Relaxed structures: Mg3Y

In Mg3Y, every Y atom was replaced by Ca or La. Each began in the structure of Mg3Y, and the atoms and the lattice relaxed within its symmetry.

Mg3Y (I4/mmm), relaxed in r2SCAN (our DFT code):
{"group": "I4/mmm", "cell": {"a": 5.066, "c": 15.521}, "sites": [["Mg", "4c", 0, 0.5, 0], ["Mg", "4d", 0, 0.5, 0.25], ["Mg", "4e", 0, 0, 0.3693], ["Y", "4e", 0, 0, 0.1305]]}

Mg3Y (I4/mmm), relaxed in PBEsol (our DFT code):
{"group": "I4/mmm", "cell": {"a": 5.024, "c": 15.413}, "sites": [["Mg", "4c", 0, 0.5, 0], ["Mg", "4d", 0, 0.5, 0.25], ["Mg", "4e", 0, 0, 0.369], ["Y", "4e", 0, 0, 0.1301]]}

Mg3Y (I4/mmm), relaxed in vdW-DF-cx (VASP):
{"group": "I4/mmm", "cell": {"a": 5.046, "c": 15.433}, "sites": [["Mg", "4c", 0, 0.5, 0], ["Mg", "4d", 0, 0.5, 0.25], ["Mg", "4e", 0, 0, 0.369], ["Y", "4e", 0, 0, 0.1299]]}

Mg3Y (I4/mmm), relaxed in optPBE-vdW (VASP):
{"group": "I4/mmm", "cell": {"a": 5.048, "c": 15.647}, "sites": [["Mg", "4c", 0, 0.5, 0], ["Mg", "4d", 0, 0.5, 0.25], ["Mg", "4e", 0, 0, 0.3684], ["Y", "4e", 0, 0, 0.1298]]}

Mg3Y (I4/mmm), relaxed in r2SCAN+SOC (our DFT code):
{"group": "I4/mmm", "cell": {"a": 5.063, "c": 15.538}, "sites": [["Mg", "4c", 0, 0.5, 0], ["Mg", "4d", 0, 0.5, 0.25], ["Mg", "4e", 0, 0, 0.3692], ["Y", "4e", 0, 0, 0.1305]]}

Mg3Y (I4/mmm), relaxed in HSE06 (our DFT code):
{"group": "I4/mmm", "cell": {"a": 5.095, "c": 15.409}, "sites": [["Mg", "4c", 0, 0.5, 0], ["Mg", "4d", 0, 0.5, 0.25], ["Mg", "4e", 0, 0, 0.3679], ["Y", "4e", 0, 0, 0.1305]]}

Mg3Ca (I4/mmm), relaxed in r2SCAN (our DFT code):
{"group": "I4/mmm", "cell": {"a": 4.762, "c": 19.001}, "sites": [["Ca", "4e", 0, 0, 0.125], ["Mg", "4c", 0, 0.5, 0], ["Mg", "4d", 0, 0.5, 0.25], ["Mg", "4e", 0, 0, 0.3705]]}

Mg3Ca (I4/mmm), relaxed in PBEsol (our DFT code):
{"group": "I4/mmm", "cell": {"a": 4.732, "c": 18.857}, "sites": [["Ca", "4e", 0, 0, 0.1249], ["Mg", "4c", 0, 0.5, 0], ["Mg", "4d", 0, 0.5, 0.25], ["Mg", "4e", 0, 0, 0.3712]]}

Mg3Ca (I4/mmm), relaxed in vdW-DF-cx (VASP):
{"group": "I4/mmm", "cell": {"a": 4.751, "c": 18.968}, "sites": [["Ca", "4e", 0, 0, 0.1248], ["Mg", "4c", 0, 0.5, 0], ["Mg", "4d", 0, 0.5, 0.25], ["Mg", "4e", 0, 0, 0.371]]}

Mg3Ca (I4/mmm), relaxed in optPBE-vdW (VASP):
{"group": "I4/mmm", "cell": {"a": 4.772, "c": 19.028}, "sites": [["Ca", "4e", 0, 0, 0.1246], ["Mg", "4c", 0, 0.5, 0], ["Mg", "4d", 0, 0.5, 0.25], ["Mg", "4e", 0, 0, 0.3704]]}

Mg3Ca (I4/mmm), relaxed in r2SCAN+SOC (our DFT code):
{"group": "I4/mmm", "cell": {"a": 4.762, "c": 19.002}, "sites": [["Ca", "4e", 0, 0, 0.125], ["Mg", "4c", 0, 0.5, 0], ["Mg", "4d", 0, 0.5, 0.25], ["Mg", "4e", 0, 0, 0.3706]]}

Mg3Ca (I4/mmm), relaxed in HSE06 (our DFT code):
{"group": "I4/mmm", "cell": {"a": 4.783, "c": 19.167}, "sites": [["Ca", "4e", 0, 0, 0.1244], ["Mg", "4c", 0, 0.5, 0], ["Mg", "4d", 0, 0.5, 0.25], ["Mg", "4e", 0, 0, 0.371]]}

Mg3La (I4/mmm), relaxed in r2SCAN (our DFT code):
{"group": "I4/mmm", "cell": {"a": 5.122, "c": 16.638}, "sites": [["La", "4e", 0, 0, 0.1367], ["Mg", "4c", 0, 0.5, 0], ["Mg", "4d", 0, 0.5, 0.25], ["Mg", "4e", 0, 0, 0.366]]}

Mg3La (I4/mmm), relaxed in PBEsol (our DFT code):
{"group": "I4/mmm", "cell": {"a": 5.057, "c": 16.541}, "sites": [["La", "4e", 0, 0, 0.1358], ["Mg", "4c", 0, 0.5, 0], ["Mg", "4d", 0, 0.5, 0.25], ["Mg", "4e", 0, 0, 0.3663]]}

Mg3La (I4/mmm), relaxed in vdW-DF-cx (VASP):
{"group": "I4/mmm", "cell": {"a": 5.075, "c": 16.618}, "sites": [["La", "4e", 0, 0, 0.1358], ["Mg", "4c", 0, 0.5, 0], ["Mg", "4d", 0, 0.5, 0.25], ["Mg", "4e", 0, 0, 0.3663]]}

Mg3La (I4/mmm), relaxed in optPBE-vdW (VASP):
{"group": "I4/mmm", "cell": {"a": 5.105, "c": 16.801}, "sites": [["La", "4e", 0, 0, 0.1354], ["Mg", "4c", 0, 0.5, 0], ["Mg", "4d", 0, 0.5, 0.25], ["Mg", "4e", 0, 0, 0.3656]]}

Mg3La (I4/mmm), relaxed in r2SCAN+SOC (our DFT code):
{"group": "I4/mmm", "cell": {"a": 5.121, "c": 16.634}, "sites": [["La", "4e", 0, 0, 0.1367], ["Mg", "4c", 0, 0.5, 0], ["Mg", "4d", 0, 0.5, 0.25], ["Mg", "4e", 0, 0, 0.366]]}

Mg3La (I4/mmm), relaxed in HSE06 (our DFT code):
{"group": "I4/mmm", "cell": {"a": 5.09, "c": 16.895}, "sites": [["La", "4e", 0, 0, 0.1372], ["Mg", "4c", 0, 0.5, 0], ["Mg", "4d", 0, 0.5, 0.25], ["Mg", "4e", 0, 0, 0.3643]]}

Mg3Ca (I4/mmm), held on the lattice of Mg3Y, relaxed in r2SCAN (our DFT code):
{"group": "I4/mmm", "cell": {"a": 5.065, "c": 15.531}, "sites": [["Ca", "4e", 0, 0, 0.1303], ["Mg", "4c", 0, 0.5, 0], ["Mg", "4d", 0, 0.5, 0.25], ["Mg", "4e", 0, 0, 0.373]]}

Mg3Ca (I4/mmm), held on the lattice of Mg3Y, relaxed in PBEsol (our DFT code):
{"group": "I4/mmm", "cell": {"a": 5.024, "c": 15.413}, "sites": [["Ca", "4e", 0, 0, 0.1299], ["Mg", "4c", 0, 0.5, 0], ["Mg", "4d", 0, 0.5, 0.25], ["Mg", "4e", 0, 0, 0.3725]]}

Mg3Ca (I4/mmm), held on the lattice of Mg3Y, relaxed in vdW-DF-cx (VASP):
{"group": "I4/mmm", "cell": {"a": 5.045, "c": 15.441}, "sites": [["Ca", "4e", 0, 0, 0.1299], ["Mg", "4c", 0, 0.5, 0], ["Mg", "4d", 0, 0.5, 0.25], ["Mg", "4e", 0, 0, 0.3724]]}

Mg3Ca (I4/mmm), held on the lattice of Mg3Y, relaxed in optPBE-vdW (VASP):
{"group": "I4/mmm", "cell": {"a": 5.048, "c": 15.646}, "sites": [["Ca", "4e", 0, 0, 0.1297], ["Mg", "4c", 0, 0.5, 0], ["Mg", "4d", 0, 0.5, 0.25], ["Mg", "4e", 0, 0, 0.3715]]}

Mg3Ca (I4/mmm), held on the lattice of Mg3Y, relaxed in r2SCAN+SOC (our DFT code):
{"group": "I4/mmm", "cell": {"a": 5.065, "c": 15.529}, "sites": [["Ca", "4e", 0, 0, 0.1303], ["Mg", "4c", 0, 0.5, 0], ["Mg", "4d", 0, 0.5, 0.25], ["Mg", "4e", 0, 0, 0.373]]}

Mg3Ca (I4/mmm), held on the lattice of Mg3Y, relaxed in HSE06 (our DFT code):
{"group": "I4/mmm", "cell": {"a": 5.092, "c": 15.429}, "sites": [["Ca", "4e", 0, 0, 0.1303], ["Mg", "4c", 0, 0.5, 0], ["Mg", "4d", 0, 0.5, 0.25], ["Mg", "4e", 0, 0, 0.3724]]}
